MgHgTe2 (C2/c)

The starting structure is a calculated one from the Alexandria database (agm003101978).

Structure relaxed by r2SCAN in our DFT code. Relaxed separately: PBEsol (our DFT code) and the machine-learned potential PET-MAD-S 1.6.

Computing times, on virtual CPUs of a shared AMD EPYC server
Method | k-points | One run
r2SCAN (our DFT code) | 6×6×2 | 65 s on 1 CPU
r2SCAN (VASP) | 6×6×2 | not given
PBEsol (our DFT code) | 6×6×2 | 41 s on 1 CPU
r2SCAN+SOC (our DFT code) | 6×6×2 | 60 s on 2 CPUs
TASK (VASP) | 6×6×2 | not given
HSE06 (our DFT code) | 3×3×1 | 35 s on 1 CPU
PET-MAD-S 1.6 | n/a | under 1 s on 1 CPU
One run is the wall time to compute the 8-atom cell from scratch, at fixed geometry with those k-points, plus any analysis of its bands, orbitals and charges, which differs between methods. Semilocal runs correct the energies, forces and stresses of HSE06 (our DFT code) for a coarse k-mesh, and a single run's time leaves them out.

{"space_group": "C2/c (No. 15)", "abc_angstrom": [7.552, 5.015, 14.161], "angles": [90, 99.33, 90], "sites": [["Mg", "4e", 0, 0.2379, 0.25], ["Te", "8f", 0.1816, 0.0939, 0.6342], ["Hg", "4c", 0.25, 0.25, 0]]}

Mg has 4 Te at 2.81 to 2.84 Å.

At 0 K, PBEsol finds no imaginary vibration at the zone centre.

Method | Formation energy (eV/atom) | Bulk modulus (GPa) | Shear modulus (GPa)
r2SCAN | −0.563 | n/a | n/a
PBEsol | −0.420 | 19 | 11
PET-MAD-S 1.6 | −0.574 | 16 | 10